Relaxed structures: Zn3InGaO6

In Zn3InGaO6, every Ga atom was replaced by Al or Sc. Each began in the structure of Zn3InGaO6, and the atoms and the lattice relaxed within its symmetry.

Zn3InGaO6 (R3m), unstable to distortion according to a learned potential, relaxed in r2SCAN (VASP):
{"group": "R3m", "cell": {"a": 3.334, "c": 41.749}, "sites": [["Ga", "3a", 0, 0, 0.0006], ["In", "3a", 0, 0, 0.8641], ["O", "3a", 0, 0, 0.0825], ["O", "3a", 0, 0, 0.1947], ["O", "3a", 0, 0, 0.3117], ["O", "3a", 0, 0, 0.6884], ["O", "3a", 0, 0, 0.8104], ["O", "3a", 0, 0, 0.9165], ["Zn", "3a", 0, 0, 0.1301], ["Zn", "3a", 0, 0, 0.2651], ["Zn", "3a", 0, 0, 0.736]]}

Zn3InGaO6 (R3m), unstable to distortion according to a learned potential, relaxed in PBEsol (VASP):
{"group": "R3m", "cell": {"a": 3.334, "c": 41.665}, "sites": [["Ga", "3a", 0, 0, 0.0008], ["In", "3a", 0, 0, 0.8643], ["O", "3a", 0, 0, 0.0825], ["O", "3a", 0, 0, 0.1939], ["O", "3a", 0, 0, 0.3118], ["O", "3a", 0, 0, 0.6885], ["O", "3a", 0, 0, 0.8103], ["O", "3a", 0, 0, 0.9166], ["Zn", "3a", 0, 0, 0.1302], ["Zn", "3a", 0, 0, 0.2652], ["Zn", "3a", 0, 0, 0.7362]]}

Zn3InAlO6 (R3m), unstable to distortion according to a learned potential, relaxed in r2SCAN (VASP):
{"group": "R3m", "cell": {"a": 3.301, "c": 41.749}, "sites": [["Al", "3a", 0, 0, 0.0008], ["In", "3a", 0, 0, 0.8646], ["O", "3a", 0, 0, 0.0819], ["O", "3a", 0, 0, 0.1942], ["O", "3a", 0, 0, 0.3129], ["O", "3a", 0, 0, 0.6873], ["O", "3a", 0, 0, 0.8104], ["O", "3a", 0, 0, 0.917], ["Zn", "3a", 0, 0, 0.1297], ["Zn", "3a", 0, 0, 0.2663], ["Zn", "3a", 0, 0, 0.7351]]}

Zn3InScO6 (R3m), relaxed in r2SCAN (VASP):
{"group": "R3m", "cell": {"a": 3.39, "c": 41.647}, "sites": [["In", "3a", 0, 0, 0.8635], ["O", "3a", 0, 0, 0.0831], ["O", "3a", 0, 0, 0.1954], ["O", "3a", 0, 0, 0.3101], ["O", "3a", 0, 0, 0.69], ["O", "3a", 0, 0, 0.8103], ["O", "3a", 0, 0, 0.916], ["Sc", "3a", 0, 0, 0.0005], ["Zn", "3a", 0, 0, 0.1306], ["Zn", "3a", 0, 0, 0.2635], ["Zn", "3a", 0, 0, 0.7371]]}

Zn3InScO6 (R3m), held on the lattice of Zn3InGaO6, relaxed in r2SCAN (VASP):
{"group": "R3m", "cell": {"a": 3.334, "c": 41.751}, "sites": [["In", "3a", 0, 0, 0.8636], ["O", "3a", 0, 0, 0.0833], ["O", "3a", 0, 0, 0.1943], ["O", "3a", 0, 0, 0.3099], ["O", "3a", 0, 0, 0.6903], ["O", "3a", 0, 0, 0.8104], ["O", "3a", 0, 0, 0.9157], ["Sc", "3a", 0, 0, 0.0008], ["Zn", "3a", 0, 0, 0.1305], ["Zn", "3a", 0, 0, 0.2639], ["Zn", "3a", 0, 0, 0.7374]]}

Zn3InScO6 (R3m), held on the lattice of Zn3InGaO6, relaxed in PBEsol (VASP):
{"group": "R3m", "cell": {"a": 3.334, "c": 41.665}, "sites": [["In", "3a", 0, 0, 0.1361], ["O", "3a", 0, 0, 0.0841], ["O", "3a", 0, 0, 0.1897], ["O", "3a", 0, 0, 0.3099], ["O", "3a", 0, 0, 0.6898], ["O", "3a", 0, 0, 0.8063], ["O", "3a", 0, 0, 0.9169], ["Sc", "3a", 0, 0, 0.9991], ["Zn", "3a", 0, 0, 0.2627], ["Zn", "3a", 0, 0, 0.7358], ["Zn", "3a", 0, 0, 0.8694]]}
